Computed properties of BaMgPt6O8 (Pm-3)

BaMgPt6O8 was built from CaPt3O4 (Pm-3n) by replacing 50% of the Ca by Sr in an ordered pattern, then replacing Sr by Mg, then replacing Ca by Ba.

Method
VASP relaxed the cell in PBE, with PBE PAW potentials (O, Mg, Ba_sv, Pt), a 520 eV cutoff, Gaussian smearing of 0.1 eV. A copy was also relaxed with the machine-learned potential MACE-MPA-0.

Computing times, on virtual CPUs of a shared server
Method | k-points | One run
PBE (VASP) | 5×5×5 | 3.3 min on 1 CPU
TPSS (VASP) | 5×5×5 | 7 min on 2 CPUs
MACE-MPA-0 | n/a | under 1 s on 1 CPU
One run is the wall time to compute the 16-atom cell from scratch, at fixed geometry with those k-points, plus any analysis of its bands, orbitals and charges, which differs between methods.

The density of states is a broadened average over interpolated bands, and can be 20% or more from the value at the Fermi level itself. In a related crystal, the density of states within 0.4 eV of E_F still moved on a denser k-mesh.

Structure
Cubic, Pm-3 (No. 200), with a = 5.881 Å
O 8i (0.228, 0.228, 0.228)
Mg 1a (0, 0, 0)
Ba 1b (1/2, 1/2, 1/2)
Pt 6f (0, 1/2, 0.241)

Properties
Property | PBE | MACE-MPA-0
Formation energy (eV/atom) | −0.922 | −1.059
Volume per atom (Å³) | 12.71 | 12.68
Bulk modulus (GPa) | n/a | 179
Density of states within 0.4 eV of E_F (states/eV per atom) | 0.25 | n/a

It has no band gap in PBE, and the states at the Fermi level are mainly Pt d. Local-orbital LDA in the program SIESTA disagrees on the formation energy, giving −1.376 eV/atom.

Stability
At 0 K, MACE-MPA-0 finds no imaginary vibration at the zone centre.